Crystal record: HfScW2V2 (Imm2)

HfScW2V2 was modelled from HfZrW2Mo2 (Imm2; itself made from ZrW2 by substitution) by replacing Zr by Sc, then replacing Mo by V.

r2SCAN: meta-GGA DFT (VASP), gave the structure
PBEsol: plane-wave DFT (VASP), relaxed for itself
PET-MAD-S 1.6: machine-learned potential, relaxed for itself

Computing times, on virtual CPUs of a shared Intel Xeon server
Method | k-points | One run
r2SCAN (VASP) | 10×10×10 | not given
r2SCAN (GPAW) | 10×10×10 | 8.2 min on 8 CPUs
PBEsol (VASP) | 10×10×10 | not given
SCAN (VASP) | 10×10×10 | not given
PET-MAD-S 1.6 | n/a | under 1 s on 1 CPU
One run is the wall time to compute the 6-atom cell from scratch, at fixed geometry with those k-points, plus any analysis of its bands, orbitals and charges, which differs between methods.

The density of states is a broadened average over interpolated bands, and can be 20% or more from the value at the Fermi level itself.

Method | Formation energy (eV/atom) | Volume per atom (Å³) | Bulk modulus (GPa) | Density of states within 0.4 eV of E_F (states/eV per atom)
r2SCAN | 0.037 | 17.28 | n/a | 1.52
PBEsol | 0.023 | 16.85 | n/a | 1.50
PET-MAD-S 1.6 | −0.017 | 17.36 | 151 | n/a

It has no band gap in r2SCAN.

At 0 K, PET-MAD-S 1.6 finds no imaginary vibration in a supercell of 48 atoms. In r2SCAN it is unstable against its elements.

The crystal is orthorhombic (Imm2). Its primitive cell in POSCAR format:
HfScW2V2
1.0
-2.6509 2.6435 3.6998
2.6509 -2.6435 3.6998
2.6509 2.6435 -3.6998
Sc V Hf W
1 2 1 2
Direct
0.0005 0.0005 0
0.3746 0.1257 0.7511
0.3746 0.6235 0.2489
0.7505 0.2505 0.5
0.875 0.6249 0.2501
0.3748 0.6249 0.7499